Crystal record: MnCo3PbSi3 (R3)

The starting structure is that of CoSi (P2_13), with 1/4 of the Co replaced by Mn and 1/4 of the Si replaced by Pb in one ordered arrangement.

How was it computed?
GPAW relaxed the cell in PBEsol, with GPAW's PBE PAW data sets, plane waves to 650 eV, Gaussian smearing of 0.1 eV. That geometry also served for all-electron LDA (FLEUR). A copy was also relaxed with the machine-learned potential MACE-MPA-0.

Computing times, on virtual CPUs of a shared server
Method | k-points | One run
PBEsol (GPAW) | 8×8×8 | 3.2 min on 8 CPUs
LDA (FLEUR) | 8×8×8 | not given
r2SCAN (VASP) | 8×8×8 | not given
MACE-MPA-0 | n/a | under 1 s on 1 CPU
One run is the wall time to compute the 8-atom cell from scratch, at fixed geometry with those k-points, plus any analysis of its bands, orbitals and charges, which differs between methods.

The density of states is a broadened average over interpolated bands, and can be 20% or more from the value at the Fermi level itself. The formation energy's elemental references include antiferromagnetic fcc Mn. The spins were started parallel, and another order may lie lower.

What does the calculation predict?
Property | PBEsol | MACE-MPA-0 | LDA
Formation energy (eV/atom) | −0.187 | −0.115 | n/a
Spin moment per atom (μB) | 0.26 | n/a | 0.24
Volume per atom (Å³) | 12.59 | 13.04 | n/a
Bulk modulus (GPa) | n/a | 114 | n/a
Density of states at E_F (states/eV per atom) | 0.59 | n/a | 0.68

It has no band gap in PBEsol, and the states at the Fermi level are mainly Co d and Mn d.

What is known of its stability?
At 0 K, MACE-MPA-0 finds no imaginary vibration in a supercell of 64 atoms.

Where are the atoms?
The crystal is trigonal (R3). Its primitive cell in POSCAR format:
MnCo3PbSi3
1.0
3.2191 1.8585 2.8059
-3.2191 1.8585 2.8059
0 -3.7171 2.8059
Si Mn Co Pb
3 1 3 1
Direct
0.1809 0.3346 0.6478
0.3346 0.6478 0.1809
0.6478 0.1809 0.3346
0.1517 0.1517 0.1517
0.8624 0.6029 0.3722
0.6029 0.3722 0.8624
0.3722 0.8624 0.6029
0.8476 0.8476 0.8476